Relaxed structures: Mg2Sc2MnS6

In Mg2Sc2MnS6, every Sc atom was replaced by Al or Y. Each began in the structure of Mg2Sc2MnS6, and the atoms and the lattice relaxed within its symmetry.

Mg2Sc2MnS6 (C2/m), spin-polarized, relaxed in r2SCAN (VASP):
{"group": "C2/m", "cell": {"a": 6.343, "b": 11.165, "c": 6.366, "beta": 109.0}, "sites": [["Mg", "4g", 0, 0.1666, 0], ["Mn", "2c", 0, 0, 0.5], ["S", "4i", 0.2418, 0, 0.2578], ["S", "8j", 0.2456, 0.1739, 0.7456], ["Sc", "4h", 0, 0.3358, 0.5]]}

Mg2Sc2MnS6 (C2/m), spin-polarized, relaxed in PBEsol (VASP):
{"group": "C2/m", "cell": {"a": 6.271, "b": 11.012, "c": 6.323, "beta": 109.02}, "sites": [["Mg", "4g", 0, 0.1671, 0], ["Mn", "2c", 0, 0, 0.5], ["S", "4i", 0.2417, 0, 0.2586], ["S", "8j", 0.2455, 0.1711, 0.7447], ["Sc", "4h", 0, 0.3355, 0.5]]}

Mg2Al2MnS6 (C2/m), spin-polarized, relaxed in PBEsol (VASP):
{"group": "C2/m", "cell": {"a": 6.098, "b": 10.715, "c": 6.258, "beta": 109.16}, "sites": [["Al", "4h", 0, 0.331, 0.5], ["Mg", "4g", 0, 0.1618, 0], ["Mn", "2c", 0, 0, 0.5], ["S", "4i", 0.2331, 0.5, 0.7262], ["S", "8j", 0.2462, 0.1771, 0.7327]]}

Mg2Y2MnS6 (C2/m), spin-polarized, relaxed in PBEsol (VASP):
{"group": "C2/m", "cell": {"a": 6.525, "b": 11.409, "c": 6.4, "beta": 109.01}, "sites": [["Mg", "4g", 0, 0.1689, 0], ["Mn", "2c", 0, 0, 0.5], ["S", "4i", 0.2214, 0, 0.2545], ["S", "8j", 0.2443, 0.1691, 0.7557], ["Y", "4h", 0, 0.3369, 0.5]]}

Mg2Y2MnS6 (C2/m), held on the lattice of Mg2Sc2MnS6, spin-polarized, relaxed in r2SCAN (VASP):
{"group": "C2/m", "cell": {"a": 6.344, "b": 11.167, "c": 6.366, "beta": 109.0}, "sites": [["Mg", "4g", 0, 0.169, 0], ["Mn", "2c", 0, 0, 0.5], ["S", "4i", 0.2261, 0, 0.2455], ["S", "8j", 0.2476, 0.1663, 0.761], ["Y", "4h", 0, 0.3366, 0.5]]}

Mg2Y2MnS6 (C2/m), held on the lattice of Mg2Sc2MnS6, spin-polarized, relaxed in PBEsol (VASP):
{"group": "C2/m", "cell": {"a": 6.271, "b": 11.012, "c": 6.323, "beta": 109.02}, "sites": [["Mg", "4g", 0, 0.1701, 0], ["Mn", "2c", 0, 0, 0.5], ["S", "4i", 0.2261, 0, 0.2458], ["S", "8j", 0.2482, 0.1631, 0.7609], ["Y", "4h", 0, 0.3357, 0.5]]}
